Crystal record: Co5ZnO8 (F-43m)

The starting structure is that of Fe5ZnO8 (F-43m), with Fe replaced by Co.

VASP relaxed the atoms and the lattice in PBE+U, with PBE PAW potentials (O, Co, Zn), a 520 eV cutoff, Gaussian smearing of 0.05 eV, U = 3.32 eV on Co d and 5×5×5 k-points along the computed cell's own vectors. r2SCAN was run once at that geometry, with no U, from the same starting spins. The spins are collinear and spin–orbit coupling is left out, so no moment has an orbital part. An atom's moment is the part within a sphere round it, so the atoms' moments needn't add up to the cell's. In a test, such moments on V to Ni lay typically 0.2 to 0.4 μB from measured ordered moments. In a test, a search of spin orders like the one below ended with antiparallel spins for three in four known antiferromagnets, and with parallel ones for seven in eight ferromagnets.

Computing times, on virtual CPUs of a shared server
Method | k-points | Work | Runs | Total CPU time
PBE+U (VASP) | 5×5×5 | 1 cell of 14 atoms, relaxed | 41 | 27 h
r2SCAN (VASP) | 5×5×5 | 1 cell of 14 atoms, fixed geometry | 1 | 8.1 min
A total includes any relaxation, mostly from another method's geometry, and further runs for band edges, spin states, other properties or references, whose cells and meshes can differ.

The PBE+U formation energy is against the pure elements, each relaxed by the same method but with no U on Co. It includes the fitted corrections of Wang et al. (2021) that the Materials Project uses: −0.687 eV for each O and −1.638 eV for each Co. In a test on known compounds, such values lay typically 0.05 eV per atom from measured enthalpies, and over 0.18 in one case of ten. It doesn't show whether the crystal is stable against other compounds.

The crystal is cubic, F-43m (No. 216), with a = 8.144 Å. These and the sites are of the conventional cell, and the computed one has 14 atoms.

Element | Site | Position | Spin moment in PBE+U (μB) | Spin moment in r2SCAN (μB)
O | 16e | 0.1111, 0.1111, 0.1111 | 0.03 | 0.05
O | 16e | 0.1394, 0.1394, 0.6394 | 0.00 | 0.00
Co | 4c | 1/4, 1/4, 1/4 | 2.65 | 2.57
Co | 16e | 0.1249, 0.1249, 0.8751 | 0.04 | 0.03
Zn | 4b | 0, 0, 1/2 | 0.00 | 0.00

Property | Method and value
Net spin moment of the 14-atom cell | PBE+U gives 3.00 μB, r2SCAN gives 3.00 μB
Formation energy | PBE+U gives −1.460 eV/atom
Volume | PBE+U gives 9.64 Å³ per atom

In PBE+U the state given has parallel spins, and a gap at the computed k-points. Its spins started with sizes of 0.6 μB on Co. The crystal was first relaxed from a start with parallel spins, and two other patterns of signs were then tried at that geometry. The first state is the one given. The nearest other had antiparallel spins that cancel, and lay within 1 meV per atom of Co of it, above or below. So small a difference leaves the true order open. The relaxation kept the symmetry of the atoms and their starting spins. Any distortions of under 0.02 Å were then averaged out.